Orthorhombic TaVIrCo2 from first principles

TaVIrCo2 was modelled from Ta2IrCo2 (P4/mbm) by replacing 50% of the Ta by V in an ordered pattern.

Method
VASP relaxed the cell in r2SCAN, with PBE PAW potentials (V_sv, Co, Ta_pv, Ir), a 500 eV cutoff, Gaussian smearing of 0.1 eV. A copy was also relaxed with PBEsol (VASP) and the machine-learned potential PET-OMat-S.

Computing times, on virtual CPUs of a shared Intel Xeon server
Method | k-points | One run
r2SCAN (VASP) | 5×5×12 | not given
r2SCAN (GPAW) | 5×5×12 | 5.2 min on 8 CPUs
PBEsol (VASP) | 5×5×12 | not given
rSCAN (VASP) | 5×5×12 | not given
SCAN+rVV10 (VASP) | 5×5×12 | not given
PET-OMat-S | n/a | under 1 s on 1 CPU
One run is the wall time to compute the 10-atom cell from scratch, at fixed geometry with those k-points, plus any analysis of its bands, orbitals and charges, which differs between methods.

The properties listed below are for a state with no moment on Co. The density of states is a broadened average over interpolated bands, and can be 20% or more from the value at the Fermi level itself.

Structure
data_TaVIrCo2
_symmetry_space_group_name_H-M 'Cmmm'
_symmetry_Int_Tables_number 65
_cell_length_a 9.321
_cell_length_b 9.583
_cell_length_c 2.911
_cell_angle_alpha 90
_cell_angle_beta 90
_cell_angle_gamma 90
loop_
_atom_site_label
_atom_site_fract_x
_atom_site_fract_y
_atom_site_fract_z
Co1 0.1332 0 0.5
Co2 0 0.3802 0.5
V1 0.3254 0 0
Ta1 0 0.1766 0
Ir1 0.25 0.25 0.5

Properties
Property | r2SCAN | PBEsol | PET-OMat-S
Formation energy (eV/atom) | −0.230 | −0.302 | −0.282
Volume per atom (Å³) | 13.00 | 12.82 | 13.29
Bulk modulus (GPa) | n/a | n/a | 237
Density of states within 0.4 eV of E_F (states/eV per atom) | 0.87 | 0.92 | n/a

It has no band gap in r2SCAN.

Stability
At 0 K, PET-OMat-S finds it unstable, with imaginary vibration in a supercell of 20 atoms (down to 54i cm⁻¹). Its r2SCAN energy of mixing from Ta2IrCo2 and V2IrCo2 in the P4/mbm structure is +29 meV/atom.